Relaxed structures: Sc3RuAg2

The outermost plane of Ag on both faces of a (110) film of Sc3RuAg2 was replaced by Mg, Cu or Cd. The film has 24 atoms in its cell. They relaxed, at the in-plane lattice that an earlier step gave it.

A (110) film of Sc3RuAg2, about 9 Å thick (on the ordered crystal's own axes), relaxed in PBEsol:
24
Lattice="10.3355 0 0 0 4.5874 0 0 0 19.8805" pbc="T T F"
Sc 0 2.294 6.432
Sc 3.681 2.294 6.507
Sc 6.654 2.294 6.507
Ag 1.819 0 6.649
Ag 8.516 0 6.649
Ru 5.168 0 6.726
Ag 1.784 2.294 8.708
Ag 8.552 2.294 8.708
Sc 0 0 8.787
Sc 3.648 0 8.819
Sc 6.687 0 8.819
Ru 5.168 2.294 8.796
Ru 5.168 0 11.085
Sc 0 2.294 11.094
Sc 3.648 2.294 11.061
Sc 6.687 2.294 11.061
Ag 1.784 0 11.172
Ag 8.552 0 11.172
Ag 1.819 2.294 13.231
Ru 5.168 2.294 13.155
Ag 8.516 2.294 13.231
Sc 0 0 13.449
Sc 3.681 0 13.373
Sc 6.654 0 13.373

A (110) film of Sc3RuAg2, about 9 Å thick (on the ordered crystal's own axes), relaxed in r2SCAN:
24
Lattice="10.3355 0 0 0 4.5874 0 0 0 19.8805" pbc="T T F"
Sc 0 2.294 6.362
Sc 3.673 2.294 6.444
Sc 6.663 2.294 6.444
Ag 1.818 0 6.583
Ag 8.518 0 6.583
Ru 5.168 0 6.663
Ag 1.787 2.294 8.696
Ag 8.549 2.294 8.696
Sc 0 0 8.76
Sc 3.646 0 8.797
Sc 6.689 0 8.797
Ru 5.168 2.294 8.783
Ru 5.168 0 11.098
Sc 0 2.294 11.12
Sc 3.646 2.294 11.084
Sc 6.689 2.294 11.084
Ag 1.787 0 11.185
Ag 8.549 0 11.185
Ru 5.168 2.294 13.217
Ag 1.818 2.294 13.297
Ag 8.518 2.294 13.297
Sc 3.673 0 13.436
Sc 6.663 0 13.436
Sc 0 0 13.519

A (110) film of Sc3RuAg2, about 9 Å thick (on the ordered crystal's own axes), with Mg for the outermost Ag, relaxed in PBEsol:
24
Lattice="10.3355 0 0 0 4.5874 0 0 0 20.0152" pbc="T T F"
Mg 1.878 0 6.172
Mg 8.457 0 6.172
Sc 3.737 2.294 6.605
Sc 6.599 2.294 6.605
Sc 0 2.294 6.665
Ru 5.168 0 6.771
Sc 0 0 8.837
Ag 1.835 2.294 8.796
Ag 8.5 2.294 8.796
Sc 3.634 0 8.867
Sc 6.702 0 8.867
Ru 5.168 2.294 8.901
Ru 5.168 0 11.114
Sc 3.634 2.294 11.149
Sc 6.702 2.294 11.149
Ag 1.835 0 11.219
Ag 8.5 0 11.219
Sc 0 2.294 11.178
Ru 5.168 2.294 13.244
Sc 0 0 13.351
Sc 3.737 0 13.41
Sc 6.599 0 13.41
Mg 1.878 2.294 13.843
Mg 8.457 2.294 13.843

A (110) film of Sc3RuAg2, about 9 Å thick (on the ordered crystal's own axes), with Mg for the outermost Ag, relaxed in r2SCAN:
24
Lattice="10.3355 0 0 0 4.5874 0 0 0 20.0152" pbc="T T F"
Mg 1.86 0 5.992
Mg 8.476 0 5.992
Sc 0 2.294 6.612
Sc 3.717 2.294 6.555
Sc 6.618 2.294 6.555
Ru 5.168 0 6.704
Sc 0 0 8.805
Sc 3.63 0 8.832
Sc 6.706 0 8.832
Ag 1.83 2.294 8.805
Ag 8.505 2.294 8.805
Ru 5.168 2.294 8.89
Ru 5.168 0 11.125
Ag 1.83 0 11.21
Ag 8.505 0 11.21
Sc 0 2.294 11.21
Sc 3.63 2.294 11.184
Sc 6.706 2.294 11.184
Ru 5.168 2.294 13.311
Sc 0 0 13.403
Sc 3.717 0 13.46
Sc 6.618 0 13.46
Mg 1.86 2.294 14.024
Mg 8.476 2.294 14.024

A (110) film of Sc3RuAg2, about 9 Å thick (on the ordered crystal's own axes), with Cu for the outermost Ag, relaxed in PBEsol:
24
Lattice="10.3355 0 0 0 4.5874 0 0 0 20.0152" pbc="T T F"
Sc 0 2.294 6.583
Sc 3.653 2.294 6.601
Sc 6.683 2.294 6.601
Ru 5.168 0 6.801
Cu 1.788 0 6.912
Cu 8.548 0 6.912
Sc 0 0 8.837
Ag 1.797 2.294 8.756
Ag 8.538 2.294 8.756
Sc 3.642 0 8.876
Sc 6.694 0 8.876
Ru 5.168 2.294 8.865
Sc 3.642 2.294 11.139
Sc 6.694 2.294 11.139
Ru 5.168 0 11.15
Sc 0 2.294 11.178
Ag 1.797 0 11.259
Ag 8.538 0 11.259
Cu 1.788 2.294 13.104
Cu 8.548 2.294 13.104
Ru 5.168 2.294 13.214
Sc 0 0 13.433
Sc 3.653 0 13.415
Sc 6.683 0 13.415

A (110) film of Sc3RuAg2, about 9 Å thick (on the ordered crystal's own axes), with Cu for the outermost Ag, relaxed in r2SCAN:
24
Lattice="10.3355 0 0 0 4.5874 0 0 0 20.0152" pbc="T T F"
Sc 0 2.294 6.521
Sc 3.638 2.294 6.541
Sc 6.698 2.294 6.541
Ru 5.168 0 6.738
Cu 1.792 0 6.854
Cu 8.543 0 6.854
Ag 1.799 2.294 8.74
Ag 8.536 2.294 8.74
Sc 0 0 8.806
Sc 3.641 0 8.853
Sc 6.694 0 8.853
Ru 5.168 2.294 8.852
Ru 5.168 0 11.163
Sc 0 2.294 11.209
Sc 3.641 2.294 11.162
Sc 6.694 2.294 11.162
Ag 1.799 0 11.275
Ag 8.536 0 11.275
Cu 1.792 2.294 13.161
Cu 8.543 2.294 13.161
Ru 5.168 2.294 13.277
Sc 0 0 13.494
Sc 3.638 0 13.475
Sc 6.698 0 13.475

A (110) film of Sc3RuAg2, about 9 Å thick (on the ordered crystal's own axes), with Cd for the outermost Ag, relaxed in PBEsol:
24
Lattice="10.3355 0 0 0 4.5874 0 0 0 20.0152" pbc="T T F"
Cd 1.87 0 6.523
Cd 8.465 0 6.523
Sc 0 2.294 6.473
Sc 3.708 2.294 6.56
Sc 6.628 2.294 6.56
Ru 5.168 0 6.784
Ag 1.785 2.294 8.741
Ag 8.551 2.294 8.741
Sc 0 0 8.847
Sc 3.645 0 8.898
Sc 6.69 0 8.898
Ru 5.168 2.294 8.874
Ru 5.168 0 11.142
Sc 3.645 2.294 11.117
Sc 6.69 2.294 11.117
Sc 0 2.294 11.168
Ag 1.785 0 11.274
Ag 8.551 0 11.274
Ru 5.168 2.294 13.231
Sc 0 0 13.542
Sc 3.708 0 13.455
Sc 6.628 0 13.455
Cd 1.87 2.294 13.492
Cd 8.465 2.294 13.492

A (110) film of Sc3RuAg2, about 9 Å thick (on the ordered crystal's own axes), with Cd for the outermost Ag, relaxed in r2SCAN:
24
Lattice="10.3355 0 0 0 4.5874 0 0 0 20.0152" pbc="T T F"
Sc 0 2.294 6.388
Cd 1.87 0 6.45
Cd 8.465 0 6.45
Sc 3.697 2.294 6.495
Sc 6.638 2.294 6.495
Ru 5.168 0 6.72
Ag 1.784 2.294 8.718
Ag 8.551 2.294 8.718
Sc 0 0 8.821
Sc 3.642 0 8.874
Sc 6.693 0 8.874
Ru 5.168 2.294 8.861
Sc 3.642 2.294 11.141
Sc 6.693 2.294 11.141
Ru 5.168 0 11.154
Sc 0 2.294 11.194
Ag 1.784 0 11.297
Ag 8.551 0 11.297
Ru 5.168 2.294 13.295
Sc 3.697 0 13.52
Sc 6.638 0 13.52
Sc 0 0 13.627
Cd 1.87 2.294 13.565
Cd 8.465 2.294 13.565
